Relaxed structures: SnSiC2

A uniaxial stress strained SnSiC2 along [0001]. Positive strain is tensile. Indices refer to the conventional cell of the ordered crystal (P3m1). The atoms and the rest of the lattice relaxed, so that the only stress is the imposed one.

SnSiC2 (P3m1), -1% uniaxial strain along [0001], relaxed in PBEsol (GPAW):
{"group": "P3m1", "cell": {"a": 3.328, "c": 16.249}, "sites": [["C", "1a", 0, 0, 0.0356], ["C", "1a", 0, 0, 0.7005], ["C", "1b", "1/3", "2/3", 0.399], ["C", "1b", "1/3", "2/3", 0.8505], ["C", "1c", "2/3", "1/3", 0.2172], ["C", "1c", "2/3", "1/3", 0.5492], ["Si", "1a", 0, 0, 0.8163], ["Si", "1b", "1/3", "2/3", 0.5131], ["Si", "1c", "2/3", "1/3", 0.6649], ["Sn", "1a", 0, 0, 0.1667], ["Sn", "1b", "1/3", "2/3", 0.9848], ["Sn", "1c", "2/3", "1/3", 0.3483]]}

SnSiC2 (P3m1), -2% uniaxial strain along [0001], relaxed in PBEsol (GPAW):
{"group": "P3m1", "cell": {"a": 3.333, "c": 16.084}, "sites": [["C", "1a", 0, 0, 0.0353], ["C", "1a", 0, 0, 0.7004], ["C", "1b", "1/3", "2/3", 0.3986], ["C", "1b", "1/3", "2/3", 0.8504], ["C", "1c", "2/3", "1/3", 0.2169], ["C", "1c", "2/3", "1/3", 0.5489], ["Si", "1a", 0, 0, 0.8167], ["Si", "1b", "1/3", "2/3", 0.5133], ["Si", "1c", "2/3", "1/3", 0.6652], ["Sn", "1a", 0, 0, 0.167], ["Sn", "1b", "1/3", "2/3", 0.9851], ["Sn", "1c", "2/3", "1/3", 0.3485]]}

SnSiC2 (P3m1), -3% uniaxial strain along [0001], relaxed in PBEsol (GPAW):
{"group": "P3m1", "cell": {"a": 3.339, "c": 15.92}, "sites": [["C", "1a", 0, 0, 0.035], ["C", "1a", 0, 0, 0.7002], ["C", "1b", "1/3", "2/3", 0.3981], ["C", "1b", "1/3", "2/3", 0.8502], ["C", "1c", "2/3", "1/3", 0.2165], ["C", "1c", "2/3", "1/3", 0.5487], ["Si", "1a", 0, 0, 0.8171], ["Si", "1b", "1/3", "2/3", 0.5136], ["Si", "1c", "2/3", "1/3", 0.6655], ["Sn", "1a", 0, 0, 0.1673], ["Sn", "1b", "1/3", "2/3", 0.9854], ["Sn", "1c", "2/3", "1/3", 0.3487]]}

SnSiC2 (P3m1), -3% uniaxial strain along [0001], other dimensions held, relaxed in PBEsol (GPAW):
{"group": "P3m1", "cell": {"a": 3.323, "c": 15.92}, "sites": [["C", "1a", 0, 0, 0.0351], ["C", "1a", 0, 0, 0.7002], ["C", "1b", "1/3", "2/3", 0.3984], ["C", "1b", "1/3", "2/3", 0.8501], ["C", "1c", "2/3", "1/3", 0.2167], ["C", "1c", "2/3", "1/3", 0.5488], ["Si", "1a", 0, 0, 0.8169], ["Si", "1b", "1/3", "2/3", 0.5137], ["Si", "1c", "2/3", "1/3", 0.6655], ["Sn", "1a", 0, 0, 0.1671], ["Sn", "1b", "1/3", "2/3", 0.9851], ["Sn", "1c", "2/3", "1/3", 0.3487]]}
